Relaxed structures: CaO4Cl2

One point defect at a time was put into a sheet of CaO4Cl2: O vacancy; Cl vacancy; Ca vacancy. The perfect cell has 28 atoms. Its lattice was held, and the atoms relaxed.

A sheet of CaO4Cl2, relaxed in r2SCAN (our DFT code):
28
Lattice="-5.7202 5.7202 0 -5.7202 -5.7202 0 0 0 17.267" pbc="T T F"
Cl -2.86 -2.86 6.524
Cl -5.72 0 6.524
Cl 0 0 6.524
Cl -2.86 2.86 6.524
O -3.774 -3.774 7.417
O -7.667 -1.947 7.417
O -1.947 -1.947 7.417
O -4.807 -0.914 7.417
O -6.634 0.914 7.417
O -0.914 0.914 7.417
O -3.774 1.947 7.417
O -4.807 4.807 7.417
Ca -5.72 -2.86 8.633
Ca -8.58 0 8.633
Ca -2.86 0 8.633
Ca -5.72 2.86 8.633
O -4.807 -4.807 9.85
O -3.774 -1.947 9.85
O -6.634 -0.914 9.85
O -0.914 -0.914 9.85
O -4.807 0.914 9.85
O -7.667 1.947 9.85
O -1.947 1.947 9.85
O -3.774 3.774 9.85
Cl -2.86 -2.86 10.743
Cl -5.72 0 10.743
Cl 0 0 10.743
Cl -2.86 2.86 10.743

A sheet of CaO4Cl2, relaxed in PBEsol (our DFT code):
28
Lattice="-5.7023 5.7023 0 -5.7023 -5.7023 0 0 0 17.267" pbc="T T F"
Cl -2.851 -2.851 6.535
Cl -5.702 0 6.535
Cl 0 0 6.535
Cl -2.851 2.851 6.535
O -3.771 -3.771 7.423
O -7.634 -1.932 7.423
O -1.932 -1.932 7.423
O -4.783 -0.919 7.423
O -6.622 0.919 7.423
O -0.919 0.919 7.423
O -3.771 1.932 7.423
O -4.783 4.783 7.423
Ca -5.702 -2.851 8.633
Ca -8.553 0 8.633
Ca -2.851 0 8.633
Ca -5.702 2.851 8.633
O -4.783 -4.783 9.844
O -3.771 -1.932 9.844
O -6.622 -0.919 9.844
O -0.919 -0.919 9.844
O -4.783 0.919 9.844
O -7.634 1.932 9.844
O -1.932 1.932 9.844
O -3.771 3.771 9.844
Cl -2.851 -2.851 10.732
Cl -5.702 0 10.732
Cl 0 0 10.732
Cl -2.851 2.851 10.732

A sheet of CaO4Cl2, relaxed in r2SCAN+rVV10 (our DFT code):
28
Lattice="-5.6899 5.6899 0 -5.6899 -5.6899 0 0 0 17.267" pbc="T T F"
Cl -2.845 -2.845 6.525
Cl -5.69 0 6.525
Cl 0 0 6.525
Cl -2.845 2.845 6.525
O -3.757 -3.757 7.42
O -7.623 -1.933 7.42
O -1.933 -1.933 7.42
O -4.778 -0.912 7.42
O -6.602 0.912 7.42
O -0.912 0.912 7.42
O -3.757 1.933 7.42
O -4.778 4.778 7.42
Ca -5.69 -2.845 8.633
Ca -8.535 0 8.633
Ca -2.845 0 8.633
Ca -5.69 2.845 8.633
O -4.778 -4.778 9.847
O -3.757 -1.933 9.847
O -6.602 -0.912 9.847
O -0.912 -0.912 9.847
O -4.778 0.912 9.847
O -7.623 1.933 9.847
O -1.933 1.933 9.847
O -3.757 3.757 9.847
Cl -2.845 -2.845 10.742
Cl -5.69 0 10.742
Cl 0 0 10.742
Cl -2.845 2.845 10.742

A sheet of CaO4Cl2, relaxed in optB88-vdW (SIESTA):
28
Lattice="-5.7997 5.7997 0 -5.7997 -5.7997 0 0 0 17.267" pbc="T T F"
Cl -2.9 -2.9 6.522
Cl -5.8 0 6.522
Cl 0 0 6.522
Cl -2.9 2.9 6.522
O -3.862 -3.862 7.428
O -7.738 -1.938 7.428
O -1.938 -1.938 7.428
O -4.838 -0.962 7.428
O -6.762 0.962 7.428
O -0.962 0.962 7.428
O -3.862 1.938 7.428
O -4.838 4.838 7.428
Ca -5.8 -2.9 8.633
Ca -8.7 0 8.633
Ca -2.9 0 8.633
Ca -5.8 2.9 8.633
O -4.838 -4.838 9.839
O -3.862 -1.938 9.839
O -6.762 -0.962 9.839
O -0.962 -0.962 9.839
O -4.838 0.962 9.839
O -7.738 1.938 9.839
O -1.938 1.938 9.839
O -3.862 3.862 9.839
Cl -2.9 -2.9 10.745
Cl -5.8 0 10.745
Cl 0 0 10.745
Cl -2.9 2.9 10.745

A neutral O vacancy in a sheet of CaO4Cl2, 28-atom cell, relaxed in r2SCAN (our DFT code):
27
Lattice="-5.7202 5.7202 0 -5.7202 -5.7202 0 0 0 17.267" pbc="T T F"
Cl -3.013 -2.708 6.549
Cl -0.021 0.021 6.512
Cl -2.86 2.86 6.501
Cl -5.413 -0.307 6.941
O -3.843 -3.714 7.424
O -7.668 -1.962 7.401
O -2.006 -1.878 7.424
O -0.924 0.924 7.431
O -3.759 1.948 7.401
O -4.816 4.816 7.375
O -6.536 0.816 7.451
Ca -8.527 0.011 8.54
Ca -5.732 2.807 8.54
Ca -5.788 -2.894 8.677
Ca -2.826 0.068 8.677
O -3.815 -1.906 9.766
O -10.518 0.904 9.824
O -7.697 1.976 9.795
O -3.777 3.777 9.781
O -6.624 4.797 9.824
O -6.629 -0.922 9.852
O -4.799 0.909 9.852
O -1.953 1.953 9.924
Cl -2.898 -2.822 10.667
Cl -5.732 0.012 10.74
Cl -2.906 2.906 10.744
Cl -5.695 5.695 10.718

A neutral O vacancy in a sheet of CaO4Cl2, 28-atom cell, relaxed in PBEsol (our DFT code):
27
Lattice="-5.7023 5.7023 0 -5.7023 -5.7023 0 0 0 17.267" pbc="T T F"
Cl -0.02 0.02 6.524
Cl -2.846 2.846 6.513
Cl -3.034 -2.668 6.564
Cl -5.4 -0.302 6.96
O -3.846 -3.705 7.427
O -7.626 -1.951 7.407
O -1.997 -1.856 7.427
O -0.927 0.927 7.443
O -3.751 1.924 7.407
O -4.789 4.789 7.377
O -6.522 0.82 7.462
Ca -8.495 0.011 8.535
Ca -5.714 2.793 8.535
Ca -5.77 -2.888 8.685
Ca -2.814 0.067 8.685
O -3.811 -1.891 9.758
O -6.618 -0.928 9.845
O -10.472 0.906 9.819
O -4.774 0.915 9.845
O -7.664 1.961 9.782
O -3.77 3.77 9.767
O -6.608 4.77 9.819
O -1.935 1.935 9.925
Cl -2.888 -2.815 10.652
Cl -5.714 0.012 10.728
Cl -2.897 2.897 10.732
Cl -5.672 5.672 10.707

A neutral O vacancy in a sheet of CaO4Cl2, 28-atom cell, relaxed in r2SCAN+rVV10 (our DFT code):
27
Lattice="-5.6899 5.6899 0 -5.6899 -5.6899 0 0 0 17.267" pbc="T T F"
Cl -0.023 0.023 6.511
Cl -2.848 2.848 6.496
Cl -2.998 -2.692 6.554
Cl -5.363 -0.327 6.962
O -3.823 -3.701 7.429
O -7.627 -1.945 7.399
O -1.988 -1.867 7.429
O -0.925 0.925 7.431
O -3.745 1.937 7.399
O -4.789 4.789 7.378
O -6.489 0.799 7.452
Ca -8.484 0.012 8.54
Ca -5.701 2.794 8.54
Ca -5.759 -2.874 8.675
Ca -2.816 0.069 8.675
O -3.798 -1.892 9.763
O -10.459 0.902 9.819
O -7.652 1.962 9.792
O -3.761 3.761 9.773
O -6.592 4.769 9.819
O -6.601 -0.917 9.853
O -4.773 0.911 9.853
O -1.941 1.941 9.922
Cl -2.883 -2.807 10.666
Cl -5.704 0.014 10.743
Cl -2.894 2.894 10.741
Cl -5.665 5.665 10.715

A neutral O vacancy in a sheet of CaO4Cl2, 28-atom cell, relaxed in optB88-vdW (SIESTA):
27
Lattice="-5.7997 5.7997 0 -5.7997 -5.7997 0 0 0 17.267" pbc="T T F"
Cl -3.06 -2.74 6.547
Cl -0.021 0.021 6.514
Cl -2.889 2.889 6.5
Cl -5.491 -0.309 6.946
O -3.938 -3.799 7.432
O -7.72 -1.965 7.411
O -2.001 -1.862 7.432
O -3.834 1.92 7.411
O -4.841 4.841 7.376
O -6.663 0.863 7.451
O -0.968 0.968 7.459
Ca -8.64 0.01 8.528
Ca -5.81 2.84 8.528
Ca -5.871 -2.939 8.697
Ca -2.861 0.071 8.697
O -3.917 -1.883 9.734
O -3.855 3.855 9.743
O -10.617 0.942 9.814
O -7.774 1.975 9.765
O -6.742 4.817 9.814
O -6.769 -0.964 9.857
O -4.836 0.969 9.857
O -1.935 1.935 9.949
Cl -2.946 -2.853 10.647
Cl -2.952 2.952 10.748
Cl -5.762 5.762 10.721
Cl -5.824 0.025 10.754

A neutral Cl vacancy in a sheet of CaO4Cl2, 28-atom cell, spin-polarized, relaxed in r2SCAN (our DFT code):
27
Lattice="-5.7202 5.7202 0 -5.7202 -5.7202 0 0 0 17.267" pbc="T T F"
Cl -2.86 -2.86 6.445
Cl -5.72 0 6.522
Cl -2.86 2.86 6.53
O -3.778 -3.778 7.33
O -1.942 -1.942 7.33
O -7.662 -1.941 7.416
O -4.802 -0.919 7.406
O -6.639 0.919 7.406
O -3.779 1.941 7.416
O -0.47 0.47 7.668
O -5.251 5.251 7.668
Ca -5.672 -2.905 8.606
Ca -8.626 0.048 8.606
Ca -2.815 -0.048 8.606
Ca -5.768 2.905 8.606
O -3.768 -1.952 9.822
O -6.636 -0.916 9.793
O -4.805 0.916 9.793
O -1.938 1.938 9.754
O -7.673 1.952 9.822
O -3.783 3.783 9.754
O -4.795 -4.795 10.007
O -0.925 -0.925 10.007
Cl -2.86 2.86 10.635
Cl -2.86 -2.86 10.727
Cl -5.72 0 10.684
Cl 0 0 10.876

A neutral Cl vacancy in a sheet of CaO4Cl2, 28-atom cell, spin-polarized, relaxed in PBEsol (our DFT code):
27
Lattice="-5.7023 5.7023 0 -5.7023 -5.7023 0 0 0 17.267" pbc="T T F"
Cl -2.851 -2.851 6.459
Cl -5.702 0 6.532
Cl -2.851 2.851 6.53
O -3.775 -3.775 7.338
O -1.927 -1.927 7.338
O -7.629 -1.927 7.413
O -4.777 -0.925 7.411
O -6.627 0.925 7.411
O -3.775 1.927 7.413
O -0.47 0.47 7.7
O -5.233 5.233 7.7
Ca -5.655 -2.898 8.604
Ca -8.6 0.047 8.604
Ca -2.805 -0.047 8.604
Ca -5.75 2.898 8.604
O -1.923 1.923 9.743
O -3.779 3.779 9.743
O -3.765 -1.937 9.813
O -6.624 -0.922 9.784
O -4.781 0.922 9.784
O -7.639 1.937 9.813
O -4.772 -4.772 10.009
O -0.93 -0.93 10.009
Cl -2.851 2.851 10.62
Cl -2.851 -2.851 10.713
Cl -5.702 0 10.669
Cl 0 0 10.872

A neutral Cl vacancy in a sheet of CaO4Cl2, 28-atom cell, spin-polarized, relaxed in r2SCAN+rVV10 (our DFT code):
27
Lattice="-5.6899 5.6899 0 -5.6899 -5.6899 0 0 0 17.267" pbc="T T F"
Cl -2.845 -2.845 6.441
Cl -5.69 0 6.523
Cl -2.845 2.845 6.536
O -3.761 -3.761 7.328
O -1.928 -1.928 7.328
O -7.617 -1.928 7.424
O -4.773 -0.917 7.41
O -6.607 0.917 7.41
O -3.762 1.928 7.424
O -0.47 0.47 7.67
O -5.22 5.22 7.67
Ca -5.642 -2.891 8.605
Ca -8.581 0.047 8.605
Ca -2.799 -0.047 8.605
Ca -5.737 2.891 8.605
O -3.751 -1.939 9.819
O -6.604 -0.914 9.789
O -4.776 0.914 9.789
O -7.629 1.939 9.819
O -1.924 1.924 9.755
O -3.766 3.766 9.755
O -4.766 -4.766 10.001
O -0.924 -0.924 10.001
Cl -2.845 2.845 10.638
Cl -2.845 -2.845 10.727
Cl -5.69 0 10.682
Cl 0 0 10.873

A neutral Cl vacancy in a sheet of CaO4Cl2, 28-atom cell, spin-polarized, relaxed in optB88-vdW (SIESTA):
27
Lattice="-5.7997 5.7997 0 -5.7997 -5.7997 0 0 0 17.267" pbc="T T F"
Cl -2.9 -2.9 6.444
Cl -5.8 0 6.527
Cl -2.9 2.9 6.526
O -3.87 -3.87 7.336
O -1.93 -1.93 7.336
O -7.731 -1.931 7.425
O -4.831 -0.969 7.422
O -6.769 0.969 7.422
O -3.868 1.931 7.425
O -0.485 0.485 7.683
O -5.315 5.315 7.683
Ca -5.749 -2.95 8.606
Ca -2.85 -0.05 8.606
Ca -8.75 0.05 8.606
Ca -5.85 2.95 8.606
O -1.925 1.925 9.728
O -3.875 3.875 9.728
O -3.855 -1.945 9.809
O -6.765 -0.965 9.777
O -4.835 0.965 9.777
O -7.745 1.945 9.809
O -4.82 -4.82 10.017
O -0.979 -0.979 10.017
Cl -2.9 2.9 10.617
Cl -2.9 -2.9 10.729
Cl -5.8 0 10.681
Cl 0 0 10.89

A neutral Ca vacancy in a sheet of CaO4Cl2, 28-atom cell, spin-polarized, relaxed in r2SCAN (our DFT code):
27
Lattice="-5.7202 5.7202 0 -5.7202 -5.7202 0 0 0 17.267" pbc="T T F"
Cl -5.675 0.095 6.43
Cl -8.486 2.815 6.43
Cl -2.955 2.905 6.43
Cl -5.765 5.626 6.43
O -7.889 -1.693 7.104
O -4.553 -0.692 7.104
O -1.167 0.692 7.104
O -9.272 1.693 7.104
O -6.561 0.884 7.439
O -3.744 2.019 7.439
O -7.697 3.701 7.439
O -4.88 4.837 7.439
Ca -8.58 0 8.633
Ca -2.86 0 8.633
Ca -5.72 2.86 8.633
O -4.88 0.884 9.828
O -7.697 2.019 9.828
O -3.744 3.701 9.828
O -6.561 4.837 9.828
O -3.552 -1.693 10.163
O -6.888 -0.692 10.163
O -10.273 0.692 10.163
O -2.169 1.693 10.163
Cl -5.765 0.095 10.837
Cl -2.955 2.815 10.837
Cl -8.486 2.905 10.837
Cl -5.675 5.626 10.837

A neutral Ca vacancy in a sheet of CaO4Cl2, 28-atom cell, spin-polarized, relaxed in PBEsol (our DFT code):
27
Lattice="-5.7023 5.7023 0 -5.7023 -5.7023 0 0 0 17.267" pbc="T T F"
Cl -5.654 0.093 6.437
Cl -8.46 2.803 6.437
Cl -2.944 2.899 6.437
Cl -5.75 5.609 6.437
O -7.857 -1.667 7.097
O -4.518 -0.696 7.097
O -1.184 0.696 7.097
O -9.249 1.667 7.097
O -6.545 0.886 7.448
O -3.738 2.009 7.448
O -7.667 3.694 7.448
O -4.86 4.816 7.448
Ca -8.553 0 8.633
Ca -2.851 0 8.633
Ca -5.702 2.851 8.633
O -4.86 0.886 9.819
O -7.667 2.009 9.819
O -3.738 3.694 9.819
O -6.545 4.816 9.819
O -3.547 -1.667 10.17
O -6.886 -0.696 10.17
O -10.221 0.696 10.17
O -2.155 1.667 10.17
Cl -5.75 0.093 10.83
Cl -2.944 2.803 10.83
Cl -8.46 2.899 10.83
Cl -5.654 5.609 10.83

A neutral Ca vacancy in a sheet of CaO4Cl2, 28-atom cell, spin-polarized, relaxed in r2SCAN+rVV10 (our DFT code):
27
Lattice="-5.6899 5.6899 0 -5.6899 -5.6899 0 0 0 17.267" pbc="T T F"
Cl -5.649 0.09 6.437
Cl -8.445 2.804 6.437
Cl -2.935 2.886 6.437
Cl -5.731 5.6 6.437
O -7.831 -1.693 7.119
O -4.538 -0.704 7.119
O -1.152 0.704 7.119
O -9.239 1.693 7.119
O -6.535 0.883 7.444
O -3.728 2 7.444
O -7.652 3.69 7.444
O -4.844 4.807 7.444
Ca -8.535 0 8.633
Ca -2.845 0 8.633
Ca -5.69 2.845 8.633
O -4.844 0.883 9.823
O -7.652 2 9.823
O -3.728 3.69 9.823
O -6.535 4.807 9.823
O -3.549 -1.693 10.148
O -6.842 -0.704 10.148
O -10.228 0.704 10.148
O -2.141 1.693 10.148
Cl -5.731 0.09 10.83
Cl -2.935 2.804 10.83
Cl -8.445 2.886 10.83
Cl -5.649 5.6 10.83

A neutral Ca vacancy in a sheet of CaO4Cl2, 28-atom cell, spin-polarized, relaxed in optB88-vdW (SIESTA):
27
Lattice="-5.7997 5.7997 0 -5.7997 -5.7997 0 0 0 17.267" pbc="T T F"
Cl -5.772 0.059 6.464
Cl -8.64 2.872 6.464
Cl -2.959 2.927 6.464
Cl -5.827 5.741 6.464
O -7.901 -1.759 7.203
O -4.658 -0.798 7.203
O -1.141 0.798 7.203
O -9.498 1.759 7.203
O -6.721 0.947 7.444
O -3.847 1.979 7.444
O -7.753 3.821 7.444
O -4.879 4.853 7.444
Ca -8.7 0 8.633
Ca -2.9 0 8.633
Ca -5.8 2.9 8.633
O -4.879 0.947 9.823
O -7.753 1.979 9.823
O -3.847 3.821 9.823
O -6.721 4.853 9.823
O -3.698 -1.759 10.064
O -6.941 -0.798 10.064
O -10.458 0.798 10.064
O -2.102 1.759 10.064
Cl -5.827 0.059 10.803
Cl -8.64 2.927 10.803
Cl -2.959 2.872 10.803
Cl -5.772 5.741 10.803
